Relaxed structures: Mg3Y3Pt2Cu

One point defect at a time was put into Mg3Y3Pt2Cu: Y vacancy; Mg-on-Y antisite; Pt vacancy. The perfect cell has 27 atoms. Its lattice was held, and the atoms relaxed.

Mg3Y3Pt2Cu (P31m), relaxed in r2SCAN (VASP):
{"group": "P31m", "cell": {"a": 7.456, "c": 3.953}, "sites": [["Cu", "1a", 0, 0, 0.0003], ["Mg", "3c", 0, 0.7567, 0.5], ["Pt", "2b", "1/3", "2/3", 0.5003], ["Y", "3c", 0, 0.4161, 0.9998]]}

Mg3Y3Pt2Cu (P31m), relaxed in PBEsol (VASP):
{"group": "P31m", "cell": {"a": 7.401, "c": 3.911}, "sites": [["Cu", "1a", 0, 0, 0.9997], ["Mg", "3c", 0, 0.2448, 0.5], ["Pt", "2b", "1/3", "2/3", 0.5], ["Y", "3c", 0, 0.5847, 0.0001]]}

A neutral Y vacancy in Mg3Y3Pt2Cu (P31m), 27-atom cell, relaxed in r2SCAN (VASP):
26
Lattice="7.4561 0 3.9535 -3.7281 6.4572 3.9535 -3.7281 -6.4572 3.9535" pbc="T T T"
Mg -1.021 1.769 1.675
Mg -0.875 -1.493 1.853
Mg 1.731 0.011 1.853
Y 1.533 -2.656 3.848
Y -2.106 -3.708 3.884
Y 4.265 -0.03 3.884
Cu 0.047 -0.081 3.996
Y -2.934 -0.041 3.979
Y 1.502 2.521 3.979
Y -2.147 3.719 3.959
Pt -0.143 -4.353 5.872
Pt 3.841 -2.052 5.872
Pt -3.689 2.127 5.89
Pt 0.002 4.259 5.89
Pt -3.546 -2.164 6.032
Mg -0.881 1.527 5.967
Pt 3.647 1.989 6.032
Mg 2.599 -4.502 6.206
Mg -0.777 -1.64 6.174
Mg 1.809 -0.147 6.174
Y -3.093 0.011 7.947
Y 1.537 2.684 7.947
Cu -0.161 0.279 8.13
Mg -0.819 -1.7 9.774
Mg 1.881 -0.141 9.774
Cu -0.02 0.035 11.663

A neutral Y vacancy in Mg3Y3Pt2Cu (P31m), 27-atom cell, relaxed in PBEsol (VASP):
26
Lattice="7.4013 0 3.9107 -3.7007 6.4097 3.9107 -3.7007 -6.4097 3.9107" pbc="T T T"
Mg -1.015 1.758 1.656
Mg -0.862 -1.497 1.829
Mg 1.728 -0.002 1.829
Y -2.086 -3.685 3.842
Y 1.524 -2.64 3.81
Y 4.234 -0.036 3.842
Y -2.903 -0.049 3.935
Y 1.494 2.489 3.935
Y -2.132 3.692 3.902
Cu 0.05 -0.086 3.953
Pt -0.148 -4.325 5.813
Pt 3.82 -2.035 5.813
Pt -3.663 2.116 5.813
Pt -0.001 4.23 5.813
Mg -0.882 1.528 5.889
Pt -3.512 -2.148 5.969
Pt 3.616 1.967 5.969
Mg -0.766 -1.633 6.124
Mg 1.797 -0.153 6.124
Mg 2.561 -4.436 6.179
Y -3.072 0.02 7.856
Y 1.518 2.67 7.856
Cu -0.183 0.317 8.065
Mg -0.815 -1.7 9.653
Mg 1.88 -0.144 9.653
Cu -0.019 0.033 11.527

A neutral Mg-on-Y antisite in Mg3Y3Pt2Cu (P31m), 27-atom cell, relaxed in r2SCAN (VASP):
27
Lattice="7.4561 0 3.9535 -3.7281 6.4572 3.9535 -3.7281 -6.4572 3.9535" pbc="T T T"
Mg -0.915 -1.559 1.949
Mg 1.807 0.013 1.949
Mg -0.939 1.627 1.856
Y -2.146 -3.767 3.938
Y 1.533 -2.656 3.933
Cu -0.006 0.01 3.947
Y 4.335 -0.025 3.938
Y -3.08 -0.018 3.953
Y 1.555 2.659 3.953
Y -2.162 3.744 3.953
Pt -0.002 -4.284 5.946
Pt -3.698 -2.167 5.92
Pt 3.711 -2.14 5.946
Mg -0.903 1.565 5.947
Pt -3.715 2.147 5.926
Pt 3.725 2.119 5.92
Pt -0.002 4.291 5.926
Mg 2.772 -4.802 6.031
Mg -0.878 -1.582 6.003
Mg 1.809 -0.031 6.003
Mg 1.526 -2.644 7.92
Y -3.114 0.002 7.924
Y 1.555 2.697 7.924
Cu -0.034 0.06 7.951
Mg -0.865 -1.609 9.84
Mg 1.826 -0.055 9.84
Cu 0.03 -0.052 11.825

A neutral Mg-on-Y antisite in Mg3Y3Pt2Cu (P31m), 27-atom cell, relaxed in PBEsol (VASP):
27
Lattice="7.4013 0 3.9107 -3.7007 6.4097 3.9107 -3.7007 -6.4097 3.9107" pbc="T T T"
Mg -0.91 -1.559 1.933
Mg 1.805 0.008 1.933
Mg -0.933 1.616 1.852
Y -2.133 -3.744 3.899
Y 1.523 -2.638 3.894
Y -3.054 -0.015 3.91
Cu -0.004 0.007 3.906
Y 4.309 -0.025 3.899
Y 1.54 2.637 3.91
Y -2.15 3.724 3.907
Pt -0.007 -4.261 5.88
Pt -3.667 -2.146 5.858
Pt 3.694 -2.124 5.88
Mg -0.879 -1.577 5.931
Mg 1.805 -0.028 5.931
Mg -0.904 1.565 5.875
Pt -3.689 2.134 5.861
Pt 3.692 2.103 5.858
Pt -0.004 4.262 5.861
Mg 2.752 -4.766 5.959
Mg 1.517 -2.627 7.836
Y -3.085 0.004 7.835
Y 1.539 2.674 7.835
Cu -0.036 0.062 7.861
Mg -0.871 -1.602 9.736
Mg 1.823 -0.046 9.736
Cu 0.027 -0.047 11.699

A neutral Pt vacancy in Mg3Y3Pt2Cu (P31m), 27-atom cell, relaxed in r2SCAN (VASP):
{"group": "R3", "cell": {"a": 12.914, "c": 11.86}, "sites": [["Cu", "9b", 0.0006, 0.3354, 0.6666], ["Mg", "9b", 0.1599, 0.4108, 0.1685], ["Mg", "9b", 0.161, 0.4133, 0.8321], ["Mg", "9b", 0.1632, 0.4154, 0.4994], ["Pt", "3a", 0, 0, 0.4998], ["Pt", "3a", 0, 0, 0.8324], ["Pt", "9b", 0.0063, 0.6672, 0.8333], ["Y", "9b", 0.0561, 0.8596, 0.6654], ["Y", "9b", 0.0562, 0.8587, 0.3417], ["Y", "9b", 0.0562, 0.8585, 0.9933]]}

A neutral Pt vacancy in Mg3Y3Pt2Cu (P31m), 27-atom cell, relaxed in PBEsol (VASP):
{"group": "R3", "cell": {"a": 12.819, "c": 11.732}, "sites": [["Cu", "9b", 0.0002, 0.3356, 0], ["Mg", "9b", 0.1611, 0.4117, 0.5022], ["Mg", "9b", 0.163, 0.4158, 0.1652], ["Mg", "9b", 0.1637, 0.4154, 0.8326], ["Pt", "3a", 0, 0, 0.1652], ["Pt", "3a", 0, 0, 0.8341], ["Pt", "9b", 0.0055, 0.6669, 0.1666], ["Y", "9b", 0.0564, 0.8588, 0.675], ["Y", "9b", 0.0568, 0.8599, 0.9991], ["Y", "9b", 0.0571, 0.8589, 0.3261]]}
